Relaxed structures: In2GaAlSb4

In strained In2GaAlSb4, one In atom in 8 (site 1 of 2) was replaced by Mg, Zn or Pb. All runs used one cell of 32 atoms, in which the atoms and the lattice normal to the strained plane relaxed.

In2GaAlSb4 (P3m1), under -2.4% of biaxial strain in the (0001) plane (on the ordered crystal's own axes), relaxed in PBEsol:
{"group": "P3m1", "cell": {"a": 4.356, "c": 14.89}, "sites": [["Al", "1c", "2/3", "1/3", 0.4931], ["Ga", "1a", 0, 0, 0.2549], ["In", "1a", 0, 0, 0.741], ["In", "1c", "2/3", "1/3", 0.0032], ["Sb", "1a", 0, 0, 0.0773], ["Sb", "1a", 0, 0, 0.5522], ["Sb", "1c", "2/3", "1/3", 0.3132], ["Sb", "1c", "2/3", "1/3", 0.8153]]}

Mg substituting for In (site 1 of 2) in In2GaAlSb4 (P3m1), under -2.4% of biaxial strain in the (0001) plane (on the ordered crystal's own axes), 1 in 8, relaxed in PBEsol:
{"group": "P3m1", "cell": {"a": 8.713, "c": 14.917}, "sites": [["Al", "1b", "1/3", "2/3", 0.502], ["Al", "3d", 0.3341, 0.167, 0.5077], ["Ga", "1a", 0, 0, 0.7441], ["Ga", "3d", 0.002, 0.501, 0.7454], ["In", "1b", "1/3", "2/3", 0.0037], ["In", "3d", 0.335, 0.1675, 0.9973], ["In", "3d", 0.5059, 0.0118, 0.255], ["Mg", "1a", 0, 0, 0.2713], ["Sb", "1a", 0, 0, 0.4541], ["Sb", "1a", 0, 0, 0.9213], ["Sb", "1b", "1/3", "2/3", 0.1901], ["Sb", "1b", "1/3", "2/3", 0.683], ["Sb", "3d", 0.0037, 0.5019, 0.9227], ["Sb", "3d", 0.3169, 0.1584, 0.1828], ["Sb", "3d", 0.3352, 0.1676, 0.6873], ["Sb", "3d", 0.5011, 0.0023, 0.445]]}

Zn substituting for In (site 1 of 2) in In2GaAlSb4 (P3m1), under -2.4% of biaxial strain in the (0001) plane (on the ordered crystal's own axes), 1 in 8, relaxed in PBEsol:
{"group": "P3m1", "cell": {"a": 8.713, "c": 14.799}, "sites": [["Al", "1b", "1/3", "2/3", 0.504], ["Al", "3d", 0.329, 0.1645, 0.5043], ["Ga", "1a", 0, 0, 0.7445], ["Ga", "3d", 0.5001, 0.0003, 0.745], ["In", "1b", "1/3", "2/3", 0.9989], ["In", "3d", 0.332, 0.166, 0.0015], ["In", "3d", 0.5039, 0.0077, 0.2561], ["Sb", "1a", 0, 0, 0.4392], ["Sb", "1a", 0, 0, 0.9224], ["Sb", "1b", "1/3", "2/3", 0.1867], ["Sb", "1b", "1/3", "2/3", 0.6856], ["Sb", "3d", 0.3109, 0.1555, 0.1889], ["Sb", "3d", 0.3332, 0.1666, 0.6854], ["Sb", "3d", 0.5006, 0.0012, 0.4463], ["Sb", "3d", 0.5008, 0.0016, 0.9239], ["Zn", "1a", 0, 0, 0.2634]]}

Pb substituting for In (site 1 of 2) in In2GaAlSb4 (P3m1), under -2.4% of biaxial strain in the (0001) plane (on the ordered crystal's own axes), 1 in 8, relaxed in PBEsol:
{"group": "P3m1", "cell": {"a": 8.713, "c": 15.013}, "sites": [["Al", "1b", "1/3", "2/3", 0.5071], ["Al", "3d", 0.336, 0.168, 0.5098], ["Ga", "1a", 0, 0, 0.7452], ["Ga", "3d", 0.0017, 0.5008, 0.7449], ["In", "1b", "1/3", "2/3", 0.9979], ["In", "3d", 0.0018, 0.5009, 0.2611], ["In", "3d", 0.3357, 0.1679, 0.993], ["Pb", "1a", 0, 0, 0.259], ["Sb", "1a", 0, 0, 0.4575], ["Sb", "1a", 0, 0, 0.9223], ["Sb", "1b", "1/3", "2/3", 0.1853], ["Sb", "1b", "1/3", "2/3", 0.6853], ["Sb", "3d", 0.0035, 0.5017, 0.9208], ["Sb", "3d", 0.3342, 0.1671, 0.688], ["Sb", "3d", 0.3463, 0.1731, 0.1803], ["Sb", "3d", 0.5003, 0.0005, 0.4486]]}
